Crystal record: Ag2In2Bi (P3m1)

This crystal was modelled from Ni2In2Bi (P3m1; itself made from Ni2In3 by substitution) by replacing Ni by Ag.

Method
Structure relaxed by PBE in the program VASP. Relaxed separately: the machine-learned potential PET-OMat-S.

Computing times, on virtual CPUs of a shared server
Method | k-points | One run
PBE (VASP) | 9×9×3 | 2.5 min on 4 CPUs
PET-OMat-S | n/a | under 1 s on 1 CPU
One run is the wall time to compute the 10-atom cell from scratch, at fixed geometry with those k-points, plus any analysis of its bands, orbitals and charges, which differs between methods.

A machine-learned potential finds that this structure, once disturbed, distorts and gains at least 8 meV per atom. The density of states is a broadened average over interpolated bands, and can be 20% or more from the value at the Fermi level itself.

Structure
The crystal is trigonal (P3m1). Its primitive cell in extended XYZ format, in Å:
10
Lattice="4.7751 0 0 -2.3876 4.1354 0 0 0 12.9342" pbc="T T T"
Ag 2.388 1.378 5.413
Ag 0 2.757 1.466
Ag 2.388 1.378 11.617
Ag 0 2.757 7.427
In 2.388 1.378 2.424
In 0 2.757 4.333
In 2.388 1.378 8.599
In 0 0 6.346
Bi 0 0 0.13
Bi 0 2.757 10.45

Properties
Formation energy (eV/atom): PBE gives 0.045, PET-OMat-S gives 0.048
Volume per atom (Å³): PBE gives 25.54, PET-OMat-S gives 25.56
Density of states at E_F (states/eV per atom): PBE gives 0.41

It has no band gap in PBE.

Stability
At 0 K, PET-OMat-S finds almost no stiffness against one strain. In PBE it is unstable against its elements.